RbMg4LaAs4 (P2/m)

This crystal was modelled from RbMg4ScAs4 (P2/m; itself made from SrMg2Sb2 by substitution) by replacing Sc by La.

PBEsol: plane-wave DFT (VASP), gave the structure
r2SCAN0: hybrid DFT (VASP), at the PBEsol geometry
MACE-MPA-0: machine-learned potential, relaxed for itself
LAK: meta-GGA DFT (VASP), at the PBEsol geometry

Computing times, on virtual CPUs of a shared server
Method | k-points | One run
PBEsol (VASP) | 5×7×4 | 1.8 min on 4 CPUs
LAK (VASP) | 5×7×4 | 5.8 min on 2 CPUs
r2SCAN0 (VASP) | 2×3×2 | 3.6 min on 2 CPUs
MACE-MPA-0 | n/a | under 1 s on 1 CPU
One run is the wall time to compute the 10-atom cell from scratch, at fixed geometry with those k-points, plus any analysis of its bands, orbitals and charges, which differs between methods.

The crystal is monoclinic (P2/m). Its primitive cell in POSCAR format:
RbMg4LaAs4
1.0
7.4102 0 -0.0014
0 4.4121 0
-0.0822 0 7.7061
Mg La As Rb
4 1 4 1
Direct
0.6193 0 0.3314
0.3627 0.5 0.1623
0.6373 0.5 0.8377
0.3807 0 0.6686
0 0.5 0.5
0.7242 0.5 0.1802
0.2477 0 0.3466
0.7523 0 0.6534
0.2758 0.5 0.8198
0 0 0

La has 6 As at 3.11 to 3.18 Å.

Property | Method and value
Band gap (eV) | PBEsol gives 0.93, r2SCAN0 gives 2.43, LAK gives 1.48
Formation energy (eV/atom) | PBEsol gives −0.803, MACE-MPA-0 gives −0.803
Volume per atom (Å³) | PBEsol gives 25.19, MACE-MPA-0 gives 26.13
Bulk modulus (GPa) | MACE-MPA-0 gives 48
Harmonic-mean electron mass (m_e) | LAK gives 0.479
Harmonic-mean hole mass (m_e) | PBEsol gives 0.28, LAK gives 0.35

In PBEsol the gap is direct; the valence edge is mainly As p; the conduction edge is mainly La d.

At 0 K, MACE-MPA-0 finds no imaginary vibration in a supercell of 20 atoms.